Zr2B (C2/m)

The starting structure is a calculated one from the Alexandria database (agm002029414).

How was it computed?
Structure relaxed by r2SCAN in our DFT code. Relaxed separately: the hybrid HSE06 (our DFT code) and PBEsol (our DFT code).

Computing times, on virtual CPUs of a shared AMD EPYC server
Method | k-points | One run
r2SCAN (our DFT code) | 12×8×12 | 1.9 min on 1 CPU
PBEsol (our DFT code) | 12×8×12 | 81 s on 1 CPU
rSCAN (VASP) | 12×8×12 | not given
mBEEF (VASP) | 12×8×12 | not given
HISS (our DFT code) | 10×7×10 | 70 s on 8 CPUs
HSE06 (our DFT code) | 10×7×10 | 1.8 min on 8 CPUs
One run is the wall time to compute the 6-atom cell from scratch, at fixed geometry with those k-points, plus any analysis of its bands, orbitals and charges, which differs between methods.

HSE06 tends to make a metal's bands too wide and its moments too large, so a GGA is often nearer to measurement. The density of states is a broadened average over interpolated bands, and can be 20% or more from the value at the Fermi level itself.

Where are the atoms?
data_Zr2B
_symmetry_space_group_name_H-M 'C2/m'
_symmetry_Int_Tables_number 12
_cell_length_a 12.653
_cell_length_b 3.264
_cell_length_c 5.007
_cell_angle_alpha 90
_cell_angle_beta 100.38
_cell_angle_gamma 90
loop_
_atom_site_label
_atom_site_fract_x
_atom_site_fract_y
_atom_site_fract_z
B1 0.2655 0 0.5948
Zr1 0.0805 0 0.2987
Zr2 0.3424 0 0.164

What does the calculation predict?
Property | Method and value
Formation energy (eV/atom) | r2SCAN gives −0.483, HSE06 gives −0.507, PBEsol gives −0.481
Volume per atom (Å³) | r2SCAN gives 16.95, HSE06 gives 16.88, PBEsol gives 16.37
Bulk modulus (GPa) | r2SCAN gives 127, HSE06 gives 133, PBEsol gives 131
Density of states within 0.4 eV of E_F (states/eV per atom) | r2SCAN gives 0.68, HSE06 gives 0.50, PBEsol gives 0.74
Shear modulus (GPa) | r2SCAN gives 76, HSE06 gives 85, PBEsol gives 72
Debye temperature from elasticity (K) | r2SCAN gives 445, HSE06 gives 472, PBEsol gives 432

It has no band gap in r2SCAN, and the states at the Fermi level are mainly Zr d. It has none in HISS or HSE06 either.

What is known of its stability?
At 0 K, PBEsol finds no imaginary vibration at the zone centre.